Relaxed structures from a DFT study of Te on Si's site in Si (Fd-3m)

They can include metastable forms, forms that only their symmetry keeps from distorting, and reference structures, such as a clean host or a free molecule. Many lattices were held, and may come from another functional.

A supercell with the defect (63 Si and 1 Te atoms, charge +2), relaxed in r2SCAN:
64
Lattice="0 0 10.8796 0 -10.8796 0 10.8796 0 0" pbc="T T T"
Te 0.68 -10.2 0.68
Si 6.12 -10.2 0.68
Si 3.437 -7.443 0.709
Si 8.803 -7.443 0.652
Si 0.681 -4.76 0.68
Si 6.12 -4.76 0.68
Si 3.437 -2.077 0.652
Si 8.803 -2.077 0.709
Si 4.777 -8.84 2.04
Si 2.04 -6.104 2.04
Si 10.201 -3.416 2.04
Si 7.464 -0.68 2.04
Si 7.467 -6.107 2.052
Si 4.774 -3.413 2.052
Si 10.051 -8.691 2.19
Si 2.19 -0.829 2.19
Si 3.437 -10.172 3.437
Si 8.803 -10.228 3.437
Si 6.118 -7.475 3.405
Si 0.709 -7.443 3.437
Si 3.406 -4.762 3.405
Si 8.835 -4.758 3.405
Si 0.652 -2.077 3.437
Si 6.123 -2.045 3.405
Si 2.04 -8.84 4.776
Si 7.467 -8.829 4.773
Si 4.763 -6.118 4.763
Si 10.189 -6.107 4.773
Si 2.052 -3.413 4.773
Si 7.478 -3.403 4.762
Si 4.773 -0.691 4.773
Si 10.201 -0.68 4.776
Si 0.681 -10.2 6.12
Si 6.12 -10.2 6.12
Si 3.406 -7.475 6.118
Si 8.835 -7.475 6.122
Si 0.681 -4.76 6.12
Si 6.12 -4.76 6.12
Si 3.406 -2.045 6.122
Si 8.835 -2.045 6.118
Si 4.773 -8.829 7.467
Si 10.201 -8.841 7.464
Si 2.052 -6.107 7.467
Si 7.478 -6.118 7.478
Si 4.763 -3.403 7.478
Si 10.189 -3.413 7.467
Si 2.04 -0.68 7.464
Si 7.467 -0.692 7.467
Si 3.437 -10.228 8.803
Si 8.803 -10.172 8.803
Si 6.123 -7.475 8.835
Si 0.652 -7.443 8.803
Si 3.406 -4.758 8.835
Si 8.835 -4.762 8.835
Si 0.709 -2.077 8.803
Si 6.118 -2.045 8.835
Si 2.19 -8.691 10.051
Si 10.051 -0.83 10.05
Si 7.464 -8.841 10.2
Si 4.773 -6.107 10.189
Si 10.201 -6.104 10.201
Si 2.04 -3.416 10.201
Si 7.467 -3.413 10.189
Si 4.776 -0.68 10.201

A supercell with the defect (215 Si and 1 Te atoms, charge +2), relaxed in r2SCAN:
216
Lattice="0 0 16.3194 0 -16.3194 0 16.3194 0 0" pbc="T T T"
Si 3.443 -2.083 0.647
Te 0.675 -15.635 0.685
Si 6.139 -15.64 0.679
Si 11.54 -15.639 0.68
Si 3.441 -12.879 0.707
Si 8.839 -12.916 0.68
Si 14.236 -12.876 0.653
Si 0.68 -10.181 0.68
Si 6.13 -10.189 0.684
Si 11.548 -10.188 0.676
Si 3.404 -7.48 0.679
Si 8.84 -7.48 0.679
Si 14.276 -7.479 0.68
Si 0.681 -4.779 0.679
Si 6.131 -4.771 0.674
Si 11.549 -4.77 0.684
Si 14.239 -2.081 0.707
Si 8.84 -2.044 0.679
Si 4.783 -14.281 2.038
Si 10.191 -14.275 2.044
Si 7.482 -11.556 2.041
Si 2.037 -11.535 2.039
Si 4.763 -8.836 2.041
Si 10.194 -8.834 2.045
Si 15.635 -8.831 2.044
Si 2.043 -6.127 2.043
Si 7.483 -6.123 2.044
Si 12.916 -6.122 2.041
Si 10.196 -3.403 2.041
Si 15.641 -3.423 2.038
Si 7.487 -0.683 2.043
Si 12.895 -0.677 2.038
Si 12.895 -11.535 2.055
Si 4.781 -3.421 2.052
Si 15.48 -14.12 2.199
Si 2.195 -0.835 2.189
Si 14.236 -15.666 3.444
Si 3.441 -15.612 3.441
Si 8.839 -15.639 3.404
Si 0.707 -12.876 3.444
Si 6.127 -12.913 3.406
Si 11.548 -12.916 3.403
Si 3.407 -10.192 3.407
Si 8.838 -10.197 3.403
Si 14.276 -10.188 3.403
Si 0.68 -7.479 3.404
Si 6.122 -7.481 3.402
Si 11.557 -7.478 3.403
Si 3.403 -4.77 3.402
Si 8.84 -4.762 3.402
Si 14.273 -4.767 3.406
Si 0.653 -2.081 3.44
Si 6.13 -2.043 3.402
Si 11.552 -2.047 3.407
Si 2.037 -14.281 4.784
Si 7.482 -14.278 4.763
Si 12.895 -14.265 4.784
Si 4.762 -11.557 4.762
Si 10.194 -11.554 4.766
Si 15.625 -11.535 4.784
Si 2.04 -8.836 4.763
Si 7.48 -8.838 4.763
Si 12.914 -8.834 4.766
Si 4.764 -6.123 4.764
Si 10.198 -6.12 4.763
Si 15.638 -6.122 4.763
Si 2.052 -3.421 4.781
Si 7.483 -3.404 4.764
Si 12.917 -3.402 4.762
Si 4.781 -0.692 4.781
Si 10.196 -0.68 4.763
Si 15.641 -0.677 4.784
Si 0.68 -15.639 6.139
Si 6.13 -15.635 6.13
Si 11.548 -15.644 6.132
Si 3.407 -12.913 6.127
Si 8.838 -12.917 6.123
Si 14.276 -12.916 6.131
Si 0.684 -10.188 6.132
Si 6.122 -10.198 6.122
Si 11.557 -10.197 6.122
Si 3.403 -7.48 6.122
Si 8.84 -7.48 6.121
Si 14.277 -7.478 6.123
Si 0.676 -4.77 6.13
Si 6.122 -4.762 6.121
Si 11.558 -4.762 6.122
Si 3.403 -2.043 6.129
Si 8.84 -2.043 6.122
Si 14.273 -2.047 6.127
Si 4.763 -14.279 7.483
Si 10.194 -14.275 7.485
Si 15.635 -14.275 7.488
Si 2.04 -11.556 7.484
Si 7.48 -11.557 7.481
Si 12.914 -11.554 7.485
Si 4.761 -8.839 7.481
Si 10.198 -8.838 7.482
Si 15.635 -8.834 7.485
Si 2.042 -6.124 7.483
Si 7.48 -6.12 7.481
Si 12.917 -6.12 7.481
Si 4.764 -3.404 7.483
Si 10.199 -3.401 7.481
Si 15.639 -3.403 7.483
Si 2.043 -0.683 7.487
Si 7.484 -0.682 7.483
Si 12.916 -0.68 7.484
Si 3.404 -15.64 8.839
Si 8.84 -15.64 8.84
Si 14.276 -15.64 8.84
Si 0.68 -12.916 8.84
Si 6.122 -12.917 8.839
Si 11.557 -12.917 8.841
Si 3.403 -10.197 8.839
Si 8.84 -10.198 8.84
Si 14.277 -10.197 8.841
Si 0.681 -7.48 8.84
Si 6.122 -7.481 8.839
Si 11.558 -7.48 8.84
Si 3.403 -4.764 8.839
Si 8.84 -4.762 8.839
Si 14.277 -4.762 8.839
Si 0.681 -2.044 8.839
Si 6.124 -2.043 8.839
Si 11.557 -2.043 8.839
Si 2.043 -14.276 10.192
Si 7.483 -14.276 10.196
Si 12.916 -14.278 10.197
Si 4.764 -11.555 10.196
Si 10.198 -11.557 10.2
Si 15.638 -11.556 10.197
Si 2.042 -8.836 10.196
Si 7.48 -8.838 10.199
Si 12.917 -8.838 10.2
Si 4.762 -6.121 10.198
Si 10.198 -6.121 10.199
Si 15.636 -6.124 10.196
Si 2.041 -3.404 10.195
Si 7.481 -3.402 10.198
Si 12.915 -3.404 10.196
Si 4.764 -0.681 10.195
Si 10.196 -0.683 10.196
Si 15.636 -0.683 10.192
Si 0.681 -15.64 11.541
Si 6.131 -15.645 11.548
Si 11.549 -15.635 11.549
Si 3.403 -12.918 11.549
Si 0.676 -10.189 11.549
Si 0.686 -4.771 11.548
Si 3.409 -2.049 11.549
Si 14.278 -2.043 11.549
Si 8.841 -12.917 11.557
Si 14.273 -12.913 11.552
Si 6.122 -10.199 11.557
Si 11.558 -10.198 11.558
Si 3.403 -7.481 11.556
Si 8.84 -7.481 11.557
Si 14.277 -7.481 11.557
Si 6.124 -4.764 11.556
Si 11.559 -4.762 11.557
Si 8.841 -2.043 11.556
Si 4.781 -14.267 12.898
Si 10.196 -14.279 12.917
Si 15.641 -14.281 12.896
Si 7.483 -11.555 12.916
Si 12.917 -11.557 12.918
Si 2.052 -11.538 12.898
Si 4.764 -8.836 12.915
Si 10.199 -8.839 12.918
Si 15.639 -8.836 12.917
Si 2.041 -6.124 12.916
Si 7.481 -6.121 12.917
Si 12.915 -6.123 12.916
Si 4.764 -3.404 12.916
Si 10.196 -3.404 12.915
Si 15.627 -3.422 12.898
Si 2.04 -0.68 12.892
Si 7.484 -0.681 12.915
Si 12.898 -0.692 12.898
Si 3.443 -15.672 14.236
Si 14.239 -15.612 14.238
Si 0.653 -12.879 14.239
Si 0.713 -2.083 14.236
Si 8.84 -15.64 14.275
Si 6.13 -12.918 14.277
Si 11.552 -12.913 14.273
Si 3.403 -10.19 14.277
Si 8.84 -10.198 14.277
Si 14.273 -10.192 14.273
Si 0.681 -7.48 14.275
Si 6.124 -7.481 14.276
Si 11.557 -7.48 14.277
Si 3.409 -4.77 14.27
Si 8.841 -4.764 14.276
Si 14.278 -4.77 14.277
Si 6.13 -2.049 14.27
Si 11.55 -2.043 14.277
Si 2.195 -14.13 15.485
Si 15.49 -0.835 15.484
Si 7.487 -14.276 15.636
Si 12.895 -14.281 15.642
Si 10.196 -11.556 15.64
Si 4.781 -11.538 15.627
Si 15.641 -11.536 15.642
Si 2.043 -8.832 15.636
Si 7.484 -8.836 15.637
Si 12.916 -8.836 15.64
Si 4.764 -6.125 15.639
Si 10.196 -6.124 15.637
Si 15.636 -6.127 15.636
Si 2.04 -3.427 15.639
Si 7.484 -3.404 15.639
Si 12.898 -3.421 15.627
Si 4.787 -0.68 15.639
Si 10.192 -0.683 15.636

A supercell with the defect (63 Si and 1 Te atoms, charge +2), relaxed in HSE06 with r2SCAN's correction to the forces for the k-mesh:
64
Lattice="0 0 10.8634 0 -10.8634 0 10.8634 0 0" pbc="T T T"
Si 8.792 -7.434 0.648
Si 3.432 -2.074 0.649
Te 0.682 -10.188 0.676
Si 6.112 -10.185 0.678
Si 3.432 -7.433 0.708
Si 0.68 -4.754 0.678
Si 6.112 -4.754 0.678
Si 8.791 -2.075 0.708
Si 4.769 -8.826 2.038
Si 2.036 -6.093 2.038
Si 7.456 -6.098 2.048
Si 4.764 -3.406 2.049
Si 10.184 -3.411 2.038
Si 7.451 -0.678 2.038
Si 10.039 -8.681 2.182
Si 2.182 -0.824 2.185
Si 3.432 -10.156 3.43
Si 8.792 -10.215 3.429
Si 6.11 -7.465 3.399
Si 0.71 -7.434 3.429
Si 3.401 -4.755 3.399
Si 8.823 -4.752 3.399
Si 0.65 -2.074 3.43
Si 6.113 -2.043 3.399
Si 2.036 -8.826 4.771
Si 7.456 -8.815 4.766
Si 4.754 -6.107 4.756
Si 10.173 -6.098 4.766
Si 2.047 -3.406 4.767
Si 7.465 -3.397 4.756
Si 4.764 -0.689 4.767
Si 10.184 -0.678 4.77
Si 0.68 -10.185 6.11
Si 6.112 -10.185 6.109
Si 3.401 -7.464 6.108
Si 8.823 -7.465 6.111
Si 0.68 -4.754 6.109
Si 6.111 -4.754 6.11
Si 3.4 -2.042 6.112
Si 8.822 -2.043 6.108
Si 4.764 -8.815 7.457
Si 10.184 -8.826 7.453
Si 2.047 -6.097 7.457
Si 7.465 -6.107 7.467
Si 4.754 -3.396 7.467
Si 10.172 -3.407 7.457
Si 2.035 -0.677 7.454
Si 7.455 -0.689 7.457
Si 3.432 -10.214 8.789
Si 8.791 -10.156 8.789
Si 6.113 -7.464 8.82
Si 0.65 -7.433 8.789
Si 3.4 -4.751 8.821
Si 8.822 -4.756 8.82
Si 0.708 -2.074 8.789
Si 6.109 -2.043 8.821
Si 2.182 -8.679 10.04
Si 10.036 -0.824 10.04
Si 7.451 -8.826 10.186
Si 4.764 -6.097 10.175
Si 10.184 -6.093 10.186
Si 2.035 -3.41 10.186
Si 7.455 -3.406 10.174
Si 4.767 -0.677 10.186

A supercell with the defect (63 Si and 1 Te atoms, charge +2), relaxed in PBEsol with r2SCAN's correction to the forces for the k-mesh:
64
Lattice="0 0 10.8716 0 -10.8716 0 10.8716 0 0" pbc="T T T"
Si 8.797 -7.438 0.648
Si 3.436 -2.077 0.647
Te 0.679 -10.192 0.679
Si 6.116 -10.193 0.679
Si 3.435 -7.438 0.71
Si 0.68 -4.757 0.679
Si 6.116 -4.757 0.678
Si 8.797 -2.076 0.709
Si 4.773 -8.832 2.039
Si 2.037 -6.097 2.039
Si 10.192 -3.414 2.039
Si 7.456 -0.678 2.039
Si 7.461 -6.102 2.051
Si 4.768 -3.409 2.051
Si 10.039 -8.68 2.191
Si 2.189 -0.83 2.19
Si 3.435 -10.162 3.434
Si 8.797 -10.224 3.434
Si 6.114 -7.47 3.402
Si 0.712 -7.438 3.434
Si 3.403 -4.759 3.402
Si 8.829 -4.755 3.402
Si 0.65 -2.076 3.434
Si 6.118 -2.044 3.402
Si 2.037 -8.833 4.775
Si 7.461 -8.821 4.77
Si 4.758 -6.112 4.76
Si 10.179 -6.102 4.77
Si 2.049 -3.409 4.77
Si 7.471 -3.399 4.759
Si 4.768 -0.69 4.769
Si 10.192 -0.678 4.774
Si 0.68 -10.193 6.115
Si 6.116 -10.193 6.114
Si 3.403 -7.47 6.113
Si 8.829 -7.47 6.116
Si 0.68 -4.757 6.115
Si 6.116 -4.757 6.114
Si 3.404 -2.045 6.116
Si 8.829 -2.044 6.112
Si 4.768 -8.821 7.463
Si 10.192 -8.833 7.458
Si 2.049 -6.102 7.463
Si 7.471 -6.112 7.473
Si 4.758 -3.399 7.473
Si 10.18 -3.409 7.463
Si 2.037 -0.679 7.457
Si 7.461 -0.69 7.462
Si 3.436 -10.225 8.795
Si 8.797 -10.162 8.795
Si 6.118 -7.47 8.827
Si 0.65 -7.438 8.795
Si 3.404 -4.756 8.827
Si 8.829 -4.759 8.827
Si 0.712 -2.077 8.795
Si 6.115 -2.045 8.827
Si 2.189 -8.682 10.042
Si 10.04 -0.83 10.041
Si 7.456 -8.833 10.194
Si 4.768 -6.102 10.182
Si 10.192 -6.097 10.194
Si 2.037 -3.415 10.193
Si 7.461 -3.409 10.181
Si 4.773 -0.679 10.193
